Relaxed structures: BaCuBiTe3

In BaCuBiTe3, one Bi atom in 6 was replaced by Ti, Sb or Pb. All runs used one cell of 36 atoms, in which the atoms and the lattice relaxed.

Ti substituting for Bi in BaCuBiTe3 (P-1), 1 in 6, spin-polarized, relaxed in r2SCAN:
36
Lattice="9.492 4.4494 -0.0936 2.2775 -4.4467 -9.5083 -7.2144 4.4521 -9.4186" pbc="T T T"
Bi 1.059 3.381 -17.574
Te -1.143 1.12 -17.31
Ba 5.693 3.355 -16.712
Cu 2.867 5.629 -15.022
Cu 2.988 1.121 -14.941
Te 1.449 3.332 -14.502
Te 5.451 1.145 -14.052
Te -4.193 1.136 -13.969
Cu 3.895 3.304 -13.612
Ba 1.13 1.096 -11.888
Ba 1.166 5.545 -11.862
Te -1.511 3.333 -11.18
Bi -3.654 1.073 -10.851
Bi 5.859 1.147 -10.943
Te -1.438 -1.11 -10.768
Te 3.648 -1.081 -10.795
Te 3.639 3.313 -10.82
Te -5.865 3.333 -10.748
Te 10.336 1.248 -8.281
Te 0.824 0.989 -8.21
Te 0.945 5.56 -8.208
Bi -1.235 3.31 -8.062
Te 6.236 1.255 -7.856
Ti 8.369 3.348 -7.941
Te 6.21 5.434 -7.867
Ba 3.491 -1.065 -7.159
Ba 3.387 3.316 -7.184
Cu 0.537 0.952 -5.566
Te 8.502 3.305 -5.162
Te -0.814 3.316 -4.986
Te 2.949 1.126 -4.556
Cu 1.498 -1.129 -4.127
Cu 1.62 3.475 -4.047
Ba -1.123 1.125 -2.352
Te 5.723 3.331 -1.769
Bi 3.501 1.115 -1.485

Ti substituting for Bi in BaCuBiTe3 (P-1), 1 in 6, spin-polarized, relaxed in PBEsol:
36
Lattice="9.2953 4.3899 -0.0435 2.1809 -4.3856 -9.3446 -7.115 4.3959 -9.3082" pbc="T T T"
Bi 0.952 3.325 -17.343
Te -1.233 1.119 -17.001
Ba 5.466 3.317 -16.394
Cu 2.685 5.579 -14.807
Cu 2.856 1.107 -14.727
Te 1.323 3.29 -14.293
Te -4.207 1.132 -13.762
Te 5.294 1.133 -13.798
Cu 3.734 3.249 -13.338
Ba 1.067 1.082 -11.74
Ba 1.127 5.457 -11.685
Te -1.523 3.297 -11.077
Bi -3.625 1.052 -10.676
Bi 5.708 1.134 -10.717
Te -1.412 -1.093 -10.573
Te 3.492 -1.043 -10.569
Te -5.821 3.285 -10.574
Te 3.489 3.254 -10.611
Te 0.783 0.97 -8.113
Te 10.105 1.253 -8.12
Te 0.923 5.484 -8.102
Bi -1.25 3.285 -7.994
Te 6.096 1.269 -7.663
Ti 8.208 3.309 -7.739
Te 6.061 5.336 -7.676
Ba 3.354 -1.034 -7.003
Ba 3.263 3.263 -7.035
Cu 0.441 0.915 -5.521
Te 8.223 3.256 -5.011
Te -0.837 3.267 -4.941
Te 2.821 1.117 -4.453
Cu 1.402 -1.109 -4.013
Cu 1.559 3.446 -3.932
Ba -1.068 1.122 -2.337
Te 5.627 3.275 -1.775
Bi 3.417 1.105 -1.418

Sb substituting for Bi in BaCuBiTe3 (P-1), 1 in 6, relaxed in r2SCAN:
36
Lattice="9.6194 4.4523 -0.0472 2.2624 -4.4557 -9.5094 -7.3595 4.4542 -9.4604" pbc="T T T"
Bi 0.947 3.355 -17.557
Te -1.253 1.108 -17.31
Ba 5.651 3.338 -16.687
Cu 2.922 1.114 -14.92
Cu 2.91 5.576 -14.925
Te 1.417 3.338 -14.481
Te -4.256 1.11 -14
Te 5.378 1.113 -14.049
Cu 3.872 3.334 -13.614
Ba 1.125 5.57 -11.857
Ba 1.128 1.111 -11.848
Te -1.581 3.337 -11.171
Te -1.562 -1.113 -11.102
Bi 5.844 1.119 -10.96
Bi -3.776 1.105 -10.909
Te 3.661 -1.112 -10.815
Te -5.966 3.341 -10.774
Te 3.652 3.337 -10.818
Te 0.834 1.064 -8.198
Te 10.455 1.156 -8.248
Te 0.861 5.567 -8.202
Sb 8.316 3.337 -8.086
Bi -1.317 3.321 -8.047
Te 6.132 1.152 -7.841
Te 6.127 5.526 -7.839
Ba 3.417 -1.113 -7.166
Ba 3.376 3.335 -7.175
Cu 0.645 1.101 -5.418
Te -0.842 3.343 -4.969
Te 8.76 3.338 -5.049
Te 3.098 1.111 -4.542
Cu 1.592 -1.12 -4.109
Cu 1.612 3.346 -4.097
Ba -1.132 1.111 -2.347
Te 5.778 3.342 -1.713
Bi 3.574 1.114 -1.462

Sb substituting for Bi in BaCuBiTe3 (P-1), 1 in 6, relaxed in PBEsol:
36
Lattice="9.4715 4.387 0.0162 2.1663 -4.3913 -9.3267 -7.3087 4.3902 -9.3412" pbc="T T T"
Bi 0.806 3.308 -17.275
Te -1.368 1.09 -16.959
Ba 5.408 3.291 -16.342
Cu 2.784 1.099 -14.672
Cu 2.772 5.494 -14.675
Te 1.29 3.29 -14.226
Te -4.274 1.095 -13.772
Te 5.213 1.096 -13.762
Cu 3.717 3.286 -13.316
Ba 1.076 5.489 -11.656
Ba 1.08 1.096 -11.649
Te -1.58 -1.097 -10.955
Te -1.604 3.289 -11.039
Bi -3.777 1.089 -10.71
Bi 5.695 1.104 -10.701
Te 3.521 -1.096 -10.578
Te -5.957 3.292 -10.601
Te 3.513 3.29 -10.585
Te 0.782 1.043 -8.072
Te 10.257 1.142 -8.056
Te 0.804 5.486 -8.076
Bi -1.359 3.27 -7.947
Sb 8.122 3.288 -7.91
Te 5.963 1.143 -7.611
Te 5.958 5.438 -7.606
Ba 3.278 -1.096 -7.002
Ba 3.225 3.284 -7.014
Cu 0.605 1.087 -5.349
Te -0.87 3.294 -4.896
Te 8.581 3.289 -4.907
Te 3.029 1.094 -4.433
Cu 1.536 -1.103 -3.992
Cu 1.556 3.296 -3.98
Ba -1.083 1.096 -2.327
Te 5.703 3.293 -1.701
Bi 3.523 1.098 -1.381

Pb substituting for Bi in BaCuBiTe3 (P-1), 1 in 6, relaxed in r2SCAN:
36
Lattice="9.7252 4.4241 -0.0103 2.2509 -4.429 -9.5678 -7.4783 4.4278 -9.5555" pbc="T T T"
Bi 0.888 3.343 -17.699
Te -1.348 1.107 -17.452
Ba 5.648 3.315 -16.836
Cu 2.876 1.105 -14.969
Cu 2.868 5.541 -14.989
Te 1.397 3.318 -14.561
Te -4.398 1.114 -14.113
Te 5.334 1.097 -14.122
Cu 3.865 3.319 -13.731
Ba 1.128 5.547 -11.851
Ba 1.098 1.095 -11.839
Te -1.657 -1.113 -11.373
Te -1.62 3.325 -11.229
Bi -3.829 1.087 -10.97
Bi 5.893 1.128 -10.969
Te 3.665 -1.114 -10.914
Te -6.044 3.32 -10.874
Te 3.68 3.323 -10.9
Te 10.599 1.041 -8.247
Te 0.885 1.165 -8.238
Pb 8.361 3.315 -8.164
Te 0.818 5.533 -8.231
Bi -1.357 3.292 -8.134
Te 6.064 1.047 -7.904
Te 6.081 5.58 -7.909
Ba 3.351 -1.118 -7.293
Ba 3.418 3.328 -7.274
Cu 0.633 1.1 -5.411
Te -0.842 3.316 -5.007
Te 8.876 3.323 -4.985
Te 3.098 1.101 -4.554
Cu 1.611 -1.105 -4.16
Cu 1.619 3.311 -4.167
Ba -1.143 1.102 -2.272
Te 5.848 3.319 -1.663
Bi 3.595 1.102 -1.403

Pb substituting for Bi in BaCuBiTe3 (P-1), 1 in 6, relaxed in PBEsol:
36
Lattice="9.5906 4.3524 0.0548 2.1565 -4.3584 -9.369 -7.4395 4.3582 -9.422" pbc="T T T"
Bi 0.733 3.29 -17.368
Te -1.474 1.091 -17.071
Ba 5.41 3.26 -16.461
Cu 2.752 1.085 -14.703
Cu 2.743 5.45 -14.719
Te 1.271 3.264 -14.277
Te -4.419 1.097 -13.865
Te 5.177 1.082 -13.805
Cu 3.706 3.267 -13.397
Ba 1.053 1.079 -11.616
Ba 1.08 5.46 -11.631
Te -1.673 -1.096 -11.228
Te -1.643 3.274 -11.077
Bi -3.827 1.068 -10.769
Te 3.54 -1.091 -10.664
Bi 5.756 1.109 -10.7
Te -6.037 3.263 -10.694
Te 3.548 3.27 -10.652
Te 0.819 1.14 -8.084
Te 0.758 5.443 -8.077
Te 10.401 1.032 -8.031
Bi -1.421 3.241 -8.001
Pb 8.17 3.26 -7.991
Te 5.901 1.035 -7.653
Te 5.915 5.484 -7.662
Ba 3.209 -1.098 -7.114
Ba 3.274 3.276 -7.096
Cu 0.599 1.084 -5.346
Te -0.879 3.263 -4.917
Te 8.709 3.268 -4.849
Te 3.03 1.083 -4.439
Cu 1.542 -1.089 -4.024
Cu 1.551 3.26 -4.035
Ba -1.088 1.081 -2.25
Te 5.787 3.265 -1.647
Bi 3.565 1.086 -1.338
